Relaxed structures: CdZn4STe4

In CdZn4STe4, every Zn atom was replaced by Be, Mg or Hg. Each began in the structure of CdZn4STe4, and the atoms and the lattice relaxed within its symmetry.

CdMg4STe4 (Imm2), relaxed in PBE (GPAW):
{"group": "Imm2", "cell": {"a": 4.51, "b": 22.599, "c": 6.327}, "sites": [["Cd", "2a", 0, 0, 0.0351], ["Mg", "4d", 0, 0.2008, 0.9921], ["Mg", "4d", 0, 0.4112, 0.9858], ["S", "2b", 0, 0.5, 0.7583], ["Te", "4d", 0, 0.0969, 0.7488], ["Te", "4d", 0, 0.3048, 0.7516]]}
